Relaxed structures: GaAl5P3Sb3

In GaAl5P3Sb3, a fraction x of the Al atoms was replaced by In. Every composition used one cell of 12 atoms with 5 of these sites, and the atoms and the lattice relaxed.

GaAl5P3Sb3 (Pmm2), relaxed in PBEsol (VASP):
{"group": "Pmm2", "cell": {"a": 4.1, "b": 12.397, "c": 5.754}, "sites": [["Al", "1c", 0.5, 0, 0.5225], ["Al", "2g", 0, 0.1458, 0.0248], ["Al", "2h", 0.5, 0.3109, 0.4712], ["Ga", "1b", 0, 0.5, 0.9751], ["P", "1a", 0, 0, 0.7538], ["P", "2h", 0.5, 0.1478, 0.2521], ["Sb", "1d", 0.5, 0.5, 0.2493], ["Sb", "2g", 0, 0.3173, 0.7515]]}

GaAl5P3Sb3 (Pmm2), relaxed in TM (VASP):
{"group": "Pmm2", "cell": {"a": 4.075, "b": 12.378, "c": 5.729}, "sites": [["Al", "1c", 0.5, 0, 0.5268], ["Al", "2g", 0, 0.1452, 0.0286], ["Al", "2h", 0.5, 0.3113, 0.4686], ["Ga", "1b", 0, 0.5, 0.9641], ["P", "1a", 0, 0, 0.757], ["P", "2h", 0.5, 0.1471, 0.2552], ["Sb", "1d", 0.5, 0.5, 0.2449], ["Sb", "2g", 0, 0.3155, 0.7513]]}

GaAl4InP3Sb3 (Pm), relaxed in PBEsol (VASP):
{"group": "Pm", "cell": {"a": 5.827, "b": 4.152, "c": 12.505, "beta": 90.17}, "sites": [["Al", "1a", 0.9772, 0, 0.8503], ["Al", "1b", 0.4776, 0.5, 0.9934], ["Al", "1b", 0.5259, 0.5, 0.3155], ["Al", "1b", 0.5293, 0.5, 0.6889], ["Ga", "1a", 0.0227, 0, 0.5042], ["In", "1a", 0.9753, 0, 0.1477], ["P", "1a", 0.255, 0, 0.99], ["P", "1b", 0.7186, 0.5, 0.1485], ["P", "1b", 0.7533, 0.5, 0.8497], ["Sb", "1a", 0.2539, 0, 0.6827], ["Sb", "1a", 0.2562, 0, 0.3272], ["Sb", "1b", 0.755, 0.5, 0.502]]}

GaAl2In3P3Sb3 (Pmm2), relaxed in PBEsol (VASP):
{"group": "Pmm2", "cell": {"a": 4.215, "b": 12.809, "c": 5.96}, "sites": [["Al", "2g", 0, 0.1464, 0.0237], ["Ga", "1b", 0, 0.5, 0.9751], ["In", "1c", 0.5, 0, 0.523], ["In", "2h", 0.5, 0.3133, 0.4721], ["P", "1a", 0, 0, 0.7751], ["P", "2h", 0.5, 0.1489, 0.2326], ["Sb", "1d", 0.5, 0.5, 0.2315], ["Sb", "2g", 0, 0.3181, 0.7693]]}

GaAl2In3P3Sb3 (Pmm2), relaxed in TM (VASP):
{"group": "Pmm2", "cell": {"a": 4.202, "b": 12.8, "c": 5.938}, "sites": [["Al", "2g", 0, 0.1464, 0.0222], ["Ga", "1b", 0, 0.5, 0.979], ["In", "1c", 0.5, 0, 0.5227], ["In", "2h", 0.5, 0.3122, 0.4714], ["P", "1a", 0, 0, 0.7752], ["P", "2h", 0.5, 0.1482, 0.2292], ["Sb", "1d", 0.5, 0.5, 0.235], ["Sb", "2g", 0, 0.3181, 0.7712]]}

GaAlIn4P3Sb3 (Pmm2), relaxed in PBEsol (VASP):
{"group": "Pmm2", "cell": {"a": 4.271, "b": 12.93, "c": 6.018}, "sites": [["Al", "1c", 0.5, 0, 0.5173], ["Ga", "1b", 0, 0.5, 0.9797], ["In", "2g", 0, 0.145, 0.0214], ["In", "2h", 0.5, 0.314, 0.4743], ["P", "1a", 0, 0, 0.7269], ["P", "2h", 0.5, 0.1424, 0.2639], ["Sb", "1d", 0.5, 0.5, 0.2306], ["Sb", "2g", 0, 0.325, 0.7632]]}

GaAlIn4P3Sb3 (Pmm2), relaxed in TM (VASP):
{"group": "Pmm2", "cell": {"a": 4.26, "b": 12.929, "c": 5.995}, "sites": [["Al", "1c", 0.5, 0, 0.517], ["Ga", "1b", 0, 0.5, 0.9781], ["In", "2g", 0, 0.1436, 0.022], ["In", "2h", 0.5, 0.314, 0.4741], ["P", "1a", 0, 0, 0.7228], ["P", "2h", 0.5, 0.1415, 0.2648], ["Sb", "1d", 0.5, 0.5, 0.23], ["Sb", "2g", 0, 0.3243, 0.7651]]}

GaIn5P3Sb3 (Pmm2), relaxed in TM (VASP):
{"group": "Pmm2", "cell": {"a": 4.324, "b": 13.021, "c": 6.111}, "sites": [["Ga", "1b", 0, 0.5, 0.9764], ["In", "1c", 0.5, 0, 0.5242], ["In", "2g", 0, 0.1518, 0.0238], ["In", "2h", 0.5, 0.3196, 0.4736], ["P", "1a", 0, 0, 0.7573], ["P", "2h", 0.5, 0.1522, 0.2562], ["Sb", "1d", 0.5, 0.5, 0.2214], ["Sb", "2g", 0, 0.3273, 0.7568]]}
